Magnetic moments of Na2Fe5Bi (Cmcm)

The starting structure is that of Ce2Zn5Pb (Cmcm), with Zn replaced by Fe, Ce replaced by Na, and Pb replaced by Bi.

Method
VASP relaxed the atoms and the lattice in PBE, with PBE PAW potentials (Na_pv, Fe_pv, Bi), a 520 eV cutoff, Gaussian smearing of 0.1 eV and 7×7×3 k-points along the computed cell's own vectors. The spins are collinear and spin–orbit coupling is left out, so no moment has an orbital part. An atom's moment is the part within a sphere round it, so the atoms' moments needn't add up to the cell's. In a test, such moments on V to Ni lay typically 0.2 to 0.4 μB from measured ordered moments. In a test, a search of spin orders like the one below ended with antiparallel spins for three in four known antiferromagnets, and with parallel ones for seven in eight ferromagnets.

Computing times, on virtual CPUs of a shared server
Method | k-points | Work | Runs | Total CPU time
PBE (VASP) | 7×7×3 | 1 cell of 16 atoms, relaxed | 10 | 12 h
A total includes any relaxation, mostly from another method's geometry, and further runs for band edges, spin states, other properties or references, whose cells and meshes can differ.

The PBE formation energy is against the pure elements, each relaxed by the same method, and has no fitted corrections. In a test on known compounds, such values lay typically 0.05 eV per atom from measured enthalpies, and over 0.18 in one case of ten.

Results
Property | Method and value
Net spin moment of the 16-atom cell | PBE gives 22.85 μB
Formation energy | PBE gives 0.490 eV/atom
Volume | PBE gives 17.71 Å³ per atom

In PBE the state given has parallel spins, and no gap or one of under 0.1 eV. Its spins started with sizes of 3 μB on Fe. The crystal was first relaxed from a start with parallel spins, and two other patterns of signs were then tried at that geometry. The first state is the one given. The nearest other had antiparallel spins that don't cancel, with a net moment of 18.18 μB for this cell, and lay 58 meV per atom of Fe above it. An order that wasn't tried may lie lower. The relaxation kept the symmetry of the atoms and their starting spins. Any distortions of under 0.02 Å were then averaged out.

As the formation energy is positive, the crystal is unstable against its elements in this method.

Structure
The crystal is orthorhombic, Cmcm (No. 63), with a = 4.217 Å, b = 15.683 Å, c = 8.570 Å. These and the sites are of the conventional cell, and the computed one has 16 atoms.

Element | Site | Position | Spin moment in PBE (μB)
Na | 4c | 0, 0.1995, 1/4 | −0.02
Na | 4a | 0, 0, 0 | −0.01
Fe | 8f | 0, 0.1821, 0.6174 | 2.31
Fe | 8f | 0, 0.6762, 0.0130 | 2.24
Fe | 4c | 0, 0.3815, 1/4 | 2.63
Bi | 4c | 0, 0.5578, 1/4 | −0.18